Relaxed structures: Ga3Al3N4P2

One point defect at a time was put into Ga3Al3N4P2: N-on-P antisite; Al-on-P antisite. The perfect cell has 48 atoms. Its lattice was held, and the atoms relaxed.

Ga3Al3N4P2 (P-4m2), relaxed in r2SCAN+D4:
{"group": "P-4m2", "cell": {"a": 3.401, "c": 13.893}, "sites": [["Al", "1c", 0.5, 0.5, 0.5], ["Al", "2f", 0.5, 0.5, 0.1411], ["Ga", "1a", 0, 0, 0], ["Ga", "2e", 0, 0, 0.2841], ["N", "2g", 0, 0.5, 0.0747], ["N", "2g", 0, 0.5, 0.793], ["P", "2g", 0, 0.5, 0.3919]]}

A neutral N-on-P antisite in Ga3Al3N4P2 (P-4m2), 48-atom cell, relaxed in r2SCAN:
48
Lattice="0 6.8197 0 -6.8197 0 0 3.4098 -3.4098 13.955" pbc="T T T"
N -3.41 1.705 1.045
N 0 1.705 1.045
N -3.41 5.115 1.045
N 0 5.115 1.045
Al -5.115 1.703 1.994
Al -1.705 1.71 2.005
Al -5.115 5.117 1.994
Al -1.705 5.11 2.005
N -5.115 0 2.921
N -1.705 0 2.931
N -5.115 3.41 2.931
N -1.705 3.41 2.987
Ga -3.405 0 4.019
Ga -0.005 0 4.019
Ga -3.45 3.41 4.069
Ga 0.04 3.41 4.069
P -3.489 1.676 5.563
P 0.079 1.676 5.563
P -3.489 5.143 5.563
P 0.079 5.143 5.563
Al -1.705 1.727 6.94
Al -1.705 5.093 6.94
Al 1.705 -1.464 7.228
Al 1.705 1.464 7.228
P -1.705 0 8.426
P 1.705 3.41 8.449
N 1.705 0 8.479
P -1.705 3.41 8.48
Ga -3.548 0 9.794
Ga 0.138 0 9.794
Ga -3.428 3.41 9.959
Ga 0.018 3.41 9.959
N -3.445 -1.665 10.969
N 0.035 -1.665 10.969
N -3.445 1.665 10.969
N 0.035 1.665 10.969
Al -1.705 -1.669 11.89
Al 1.705 -1.693 11.949
Al -1.705 1.669 11.89
Al 1.705 1.693 11.949
N -1.705 3.41 12.823
N -1.705 0 12.876
N 1.705 0 12.902
N 1.705 3.41 12.875
Ga -3.406 0 13.944
Ga -0.004 0 13.944
Ga -3.404 3.41 13.931
Ga -0.006 3.41 13.931

A neutral N-on-P antisite in Ga3Al3N4P2 (P-4m2), 48-atom cell, relaxed in PBEsol:
48
Lattice="0 6.822 0 -6.822 0 0 3.411 -3.411 13.9341" pbc="T T T"
N -3.411 1.705 1.041
N 0 1.705 1.041
N -3.411 5.117 1.041
N 0 5.117 1.041
Al -5.117 1.704 1.986
Al -1.706 1.712 1.998
Al -5.117 5.118 1.986
Al -1.706 5.11 1.998
N -5.117 0 2.91
N -1.706 0 2.922
N -5.117 3.411 2.922
N -1.706 3.411 2.982
Ga -3.408 0 3.999
Ga -0.003 0 3.999
Ga -3.451 3.411 4.053
Ga 0.04 3.411 4.053
P -3.499 1.675 5.55
P 0.088 1.675 5.55
P -3.499 5.147 5.55
P 0.088 5.147 5.55
Al -1.706 1.732 6.927
Al -1.706 5.09 6.927
Al 1.706 -1.454 7.229
Al 1.706 1.454 7.229
P -1.706 0 8.415
P 1.706 3.411 8.435
N 1.706 0 8.49
P -1.706 3.411 8.475
Ga -3.549 0 9.789
Ga 0.138 0 9.789
Ga -3.431 3.411 9.953
Ga 0.02 3.411 9.953
N -3.445 -1.665 10.956
N 0.034 -1.665 10.956
N -3.445 1.665 10.956
N 0.034 1.665 10.956
Al -1.706 -1.671 11.872
Al 1.706 -1.693 11.935
Al -1.706 1.671 11.872
Al 1.706 1.693 11.935
N -1.706 3.411 12.805
N -1.706 0 12.859
N 1.706 0 12.885
N 1.706 3.411 12.857
Ga -3.406 0 13.921
Ga -0.005 0 13.921
Ga -3.405 3.411 13.909
Ga -0.006 3.411 13.909

A neutral N-on-P antisite in Ga3Al3N4P2 (P-4m2), 48-atom cell, relaxed in r2SCAN+D4:
48
Lattice="0 6.8028 0 -6.8028 0 0 3.4014 -3.4014 13.8935" pbc="T T T"
N -3.402 1.7 1.039
N 0 1.7 1.039
N -3.402 5.103 1.039
N 0 5.103 1.039
Al -5.102 1.699 1.983
Al -1.701 1.706 1.994
Al -5.102 5.104 1.983
Al -1.701 5.097 1.994
N -5.102 0 2.905
N -1.701 0 2.914
N -5.102 3.401 2.914
N -1.701 3.401 2.97
Ga -3.396 0 3.996
Ga -0.005 0 3.996
Ga -3.441 3.401 4.047
Ga 0.04 3.401 4.047
P -3.48 1.672 5.536
P 0.079 1.672 5.536
P -3.48 5.13 5.536
P 0.079 5.13 5.536
Al -1.701 1.723 6.91
Al -1.701 5.08 6.91
Al 1.701 -1.459 7.197
Al 1.701 1.459 7.197
P -1.701 0 8.393
N 1.701 0 8.446
P -1.701 3.401 8.447
P 1.701 3.401 8.412
Ga -3.541 0 9.755
Ga 0.139 0 9.755
Ga -3.421 3.401 9.92
Ga 0.019 3.401 9.92
N -3.437 -1.66 10.924
N 0.035 -1.66 10.924
N -3.437 1.66 10.924
N 0.035 1.66 10.924
Al -1.701 -1.665 11.838
Al -1.701 1.665 11.838
Al 1.701 -1.688 11.9
Al 1.701 1.688 11.9
N -1.701 0 12.82
N 1.701 0 12.847
N -1.701 3.401 12.766
N 1.701 3.401 12.819
Ga -3.396 0 13.882
Ga -0.005 0 13.882
Ga -3.395 3.401 13.87
Ga -0.006 3.401 13.87

A neutral Al-on-P antisite in Ga3Al3N4P2 (P-4m2), 48-atom cell, spin-polarized, relaxed in r2SCAN:
48
Lattice="0 6.8197 0 -6.8197 0 0 3.4098 -3.4098 13.955" pbc="T T T"
Ga -3.41 0 0.017
Ga 0.001 0 0.017
Ga -3.41 3.41 0.013
Ga 0.001 3.41 0.013
N -3.414 1.706 1.046
N 0.004 1.706 1.046
N -3.414 5.114 1.046
N 0.004 5.114 1.046
Al -1.705 1.699 1.94
Al -1.705 5.12 1.94
Al -5.115 1.703 1.958
Al -5.115 5.116 1.958
N -1.705 3.41 2.813
N -5.115 0 2.879
N -1.705 0 2.857
N -5.115 3.41 2.87
Ga -3.405 0 3.931
Ga -0.005 0 3.931
Ga -3.382 3.41 3.888
Ga -0.028 3.41 3.888
P -3.341 1.725 5.405
P -0.069 1.725 5.405
P -3.341 5.094 5.405
P -0.069 5.094 5.405
Al -5.115 1.765 6.759
Al -5.115 5.055 6.759
Al -1.705 -1.681 7.013
Al -1.705 1.681 7.013
Al 1.705 0 8.469
P -1.705 3.41 8.493
P 1.705 3.41 8.468
P -1.705 0 8.56
Ga -3.398 3.41 10.019
Ga -0.012 3.41 10.019
Ga -3.448 0 10.129
Ga 0.038 0 10.129
N -3.394 -1.746 11.137
N -0.016 -1.746 11.137
N -3.394 1.746 11.137
N -0.016 1.746 11.137
Al -1.705 -1.725 12.043
Al 1.705 -1.717 12.021
Al -1.705 1.725 12.043
Al 1.705 1.717 12.021
N -1.705 0 12.934
N 1.705 0 12.929
N -1.705 3.41 12.973
N 1.705 3.41 12.956

A neutral Al-on-P antisite in Ga3Al3N4P2 (P-4m2), 48-atom cell, spin-polarized, relaxed in PBEsol:
48
Lattice="0 6.822 0 -6.822 0 0 3.411 -3.411 13.9341" pbc="T T T"
Ga -3.413 0 0.016
Ga 0.002 0 0.016
Ga -3.412 3.411 0.015
Ga 0.001 3.411 0.015
N -3.416 1.705 1.042
N 0.005 1.705 1.042
N -3.416 5.117 1.042
N 0.005 5.117 1.042
Al -1.706 1.697 1.934
Al -1.706 5.125 1.934
Al -5.117 1.703 1.954
Al -5.117 5.119 1.954
N -1.706 3.411 2.794
N -5.117 0 2.876
N -1.706 0 2.853
N -5.117 3.411 2.862
Ga -3.408 0 3.924
Ga -0.003 0 3.924
Ga -3.379 3.411 3.868
Ga -0.032 3.411 3.868
P -3.334 1.731 5.392
P -0.077 1.731 5.392
P -3.334 5.091 5.392
P -0.077 5.091 5.392
Al -5.117 1.794 6.741
Al -5.117 5.028 6.741
Al -1.706 -1.675 7.012
Al -1.706 1.675 7.012
Al 1.706 0 8.425
P -1.706 3.411 8.487
P 1.706 3.411 8.469
P -1.706 0 8.569
Ga -3.398 3.411 10.015
Ga -0.013 3.411 10.015
Ga -3.468 0 10.12
Ga 0.057 0 10.12
N -3.398 -1.745 11.123
N -0.013 -1.745 11.123
N -3.398 1.745 11.123
N -0.013 1.745 11.123
Al -1.706 -1.723 12.025
Al 1.706 -1.718 12.008
Al -1.706 1.723 12.025
Al 1.706 1.718 12.008
N -1.706 0 12.917
N 1.706 0 12.914
N 1.706 3.411 12.94
N -1.706 3.411 12.95

A neutral Al-on-P antisite in Ga3Al3N4P2 (P-4m2), 48-atom cell, spin-polarized, relaxed in r2SCAN+D4:
48
Lattice="0 6.8028 0 -6.8028 0 0 3.4014 -3.4014 13.8935" pbc="T T T"
Ga -3.402 0 0.017
Ga 0.001 0 0.017
Ga -3.402 3.401 0.013
Ga 0.001 3.401 0.013
N -3.405 1.701 1.04
N 0.004 1.701 1.04
N -3.405 5.101 1.04
N 0.004 5.101 1.04
Al -5.102 1.699 1.947
Al -1.701 1.695 1.929
Al -5.102 5.104 1.947
Al -1.701 5.108 1.929
N -1.701 0 2.84
N -1.701 3.401 2.796
N -5.102 0 2.863
N -5.102 3.401 2.854
Ga -3.396 0 3.909
Ga -0.005 0 3.909
Ga -3.373 3.401 3.866
Ga -0.028 3.401 3.866
P -3.332 1.721 5.378
P -0.069 1.721 5.378
P -3.332 5.082 5.378
P -0.069 5.082 5.378
Al -5.102 1.762 6.729
Al -5.102 5.041 6.729
Al -1.701 -1.676 6.983
Al -1.701 1.676 6.983
Al 1.701 0 8.431
P 1.701 3.401 8.432
P -1.701 0 8.528
P -1.701 3.401 8.458
Ga -3.39 3.401 9.979
Ga -0.012 3.401 9.979
Ga -3.441 0 10.089
Ga 0.04 0 10.089
N -3.386 -1.741 11.091
N -0.015 -1.741 11.091
N -3.386 1.741 11.091
N -0.015 1.741 11.091
Al -1.701 -1.72 11.992
Al 1.701 -1.713 11.971
Al -1.701 1.72 11.992
Al 1.701 1.713 11.971
N -1.701 0 12.878
N 1.701 0 12.874
N -1.701 3.401 12.917
N 1.701 3.401 12.9
